Relaxed structures: AsSI

In AsSI, every S atom was replaced by O or Se. Each began in the structure of AsSI, and the atoms and the lattice relaxed within its symmetry.

AsOI (P-1), relaxed in rVV10 (our DFT code):
{"group": "P-1", "cell": {"a": 4.07, "b": 6.269, "c": 6.648, "alpha": 97.37, "beta": 103.55, "gamma": 108.69}, "sites": [["As", "2i", 0.2882, 0.4995, 0.3009], ["I", "2i", 0.2114, 0.1665, 0.8158], ["O", "2i", 0.3979, 0.6464, 0.5834]]}

AsOI (P-1), relaxed in LDA (CP2K):
{"group": "P-1", "cell": {"a": 3.835, "b": 6.191, "c": 6.376, "alpha": 73.47, "beta": 76.33, "gamma": 72.26}, "sites": [["As", "2i", 0.2311, 0.5038, 0.2958], ["I", "2i", 0.0302, 0.1729, 0.1835], ["O", "2i", 0.2509, 0.3525, 0.5884]]}

AsSeI (started in C2/m), relaxed in LDA (CP2K):
{"group": "P-1", "cell": {"a": 3.863, "b": 6.684, "c": 7.076, "alpha": 76.11, "beta": 74.17, "gamma": 90.0}, "sites": [["As", "2i", 0.2494, 0.2773, 0.5012], ["I", "2i", 0.1066, 0.8368, 0.787], ["Se", "2i", 0.361, 0.6381, 0.2778]]}

AsSeI (P-1), held on the lattice of AsSI, relaxed in rVV10 (our DFT code):
{"group": "P-1", "cell": {"a": 4.009, "b": 6.739, "c": 7.125, "alpha": 103.95, "beta": 106.06, "gamma": 93.13}, "sites": [["As", "2i", 0.2433, 0.2763, 0.5041], ["I", "2i", 0.1272, 0.8224, 0.1969], ["Se", "2i", 0.3733, 0.6467, 0.7223]]}
